Relaxed structures: HfTaSSe3

Biaxial strain was applied to a sheet of HfTaSSe3 in its plane. Positive strain is tensile. Only the atoms relaxed in the strained cells.

A sheet of HfTaSSe3, relaxed in PBEsol:
6
Lattice="6.1316 0 0 0 3.5283 0 0 0 16.2858" pbc="T T F"
Se 1.996 0 6.52
Se 5.143 1.764 6.512
Ta 6.116 0 8.149
Hf 3.086 1.764 8.171
S 4.138 0 9.609
Se 0.981 1.764 9.776

A sheet of HfTaSSe3, -1.6% biaxial strain in its plane, relaxed in PBEsol:
6
Lattice="6.0337 0 0 0 3.4719 0 0 0 16.2858" pbc="T T F"
Se 1.968 0 6.494
Se 5.058 1.736 6.49
Ta 6.02 0 8.148
Hf 3.035 1.736 8.17
S 4.069 0 9.633
Se 0.968 1.736 9.8

A sheet of HfTaSSe3, -0.8% biaxial strain in its plane, relaxed in PBEsol:
6
Lattice="6.0827 0 0 0 3.5001 0 0 0 16.2858" pbc="T T F"
Se 1.982 0 6.507
Se 5.1 1.75 6.501
Ta 6.068 0 8.148
Hf 3.061 1.75 8.171
S 4.104 0 9.621
Se 0.974 1.75 9.788

A sheet of HfTaSSe3, +0.8% biaxial strain in its plane, relaxed in PBEsol:
6
Lattice="6.1808 0 0 0 3.5566 0 0 0 16.2858" pbc="T T F"
Se 2.011 0 6.533
Se 5.186 1.778 6.523
Ta 6.164 0 8.149
Hf 3.112 1.778 8.171
S 4.172 0 9.597
Se 0.988 1.778 9.764

A sheet of HfTaSSe3, +1.6% biaxial strain in its plane, relaxed in PBEsol:
6
Lattice="6.2299 0 0 0 3.5848 0 0 0 16.2858" pbc="T T F"
Se 2.025 0 6.545
Se 5.229 1.792 6.534
Ta 6.212 0 8.15
Hf 3.138 1.792 8.17
S 4.206 0 9.585
Se 0.995 1.792 9.752
